Cu2GaTiS4 (I-4)

Cu2GaTiS4 was built from Cu2GaAlS4 (I-42m) by rearranging the Al and Cu atoms into a pattern of space group I-4, then replacing Al by Ti.

Method
r2SCAN: meta-GGA DFT (VASP), gave the structure
PBEsol: plane-wave DFT (VASP), relaxed for itself
MACE-MPA-0: machine-learned potential, relaxed for itself

Computing times, on virtual CPUs of a shared AMD EPYC server
Method | k-points | One run
r2SCAN (VASP) | 10×10×10 | not given
PBEsol (VASP) | 10×10×10 | not given
MACE-MPA-0 | n/a | under 1 s on 1 CPU
PBEsol+DMFT (w2dynamics) | 8×8×8 | 9.6 min on 8 CPUs
One run is the wall time to compute the 8-atom cell from scratch, at fixed geometry with those k-points, plus any analysis of its bands, orbitals and charges, which differs between methods. DMFT's k-points and times are for primitive cells, which can have fewer atoms, and one run covers its bands and all the iterations of its loop.

The formation energy's elemental references include the S8 molecule. The density of states is a broadened average over interpolated bands, and can be 20% or more from the value at the Fermi level itself. The spins were started parallel, and another order may lie lower.

Properties
Band gap (eV): r2SCAN gives 0.02, PBEsol gives 0.00
Formation energy (eV/atom): r2SCAN gives −0.851, PBEsol gives −0.703, MACE-MPA-0 gives −0.720
Spin moment per atom (μB): r2SCAN gives 0.12, PBEsol gives 0.12
Volume per atom (Å³): r2SCAN gives 19.09, PBEsol gives 18.61, MACE-MPA-0 gives 19.33
Bulk modulus (GPa): MACE-MPA-0 gives 72
Density of states at E_F (states/eV per atom): PBEsol gives 0.36

The r2SCAN gap is so narrow that the bands may be crossed or inverted. Dynamical mean-field theory (PBEsol+DMFT in w2dynamics; U = 3.7 eV and J = 0.57 eV on Ti d; a static U of 3 eV on S p) describes the paramagnet at 600 K. Such results depend on U and J, and some true Mott insulators stay metals. The paramagnet is a metal whose quasiparticles are damped, so its mass enhancement is rough. It has a mass enhancement of 2.6 and unscreened d moments of up to 0.9 μB.

Stability
At 0 K, MACE-MPA-0 finds no imaginary vibration in a supercell of 64 atoms.

Structure
Tetragonal, I-4 (No. 82), with a = 5.283 Å, c = 10.943 Å
Cu 2b (0, 0, 1/2), 2d (1/2, 0, 1/4)
S 8g (0.255, 0.246, 0.3782)
Ti 2c (0, 1/2, 1/4)
Ga 2a (0, 0, 0)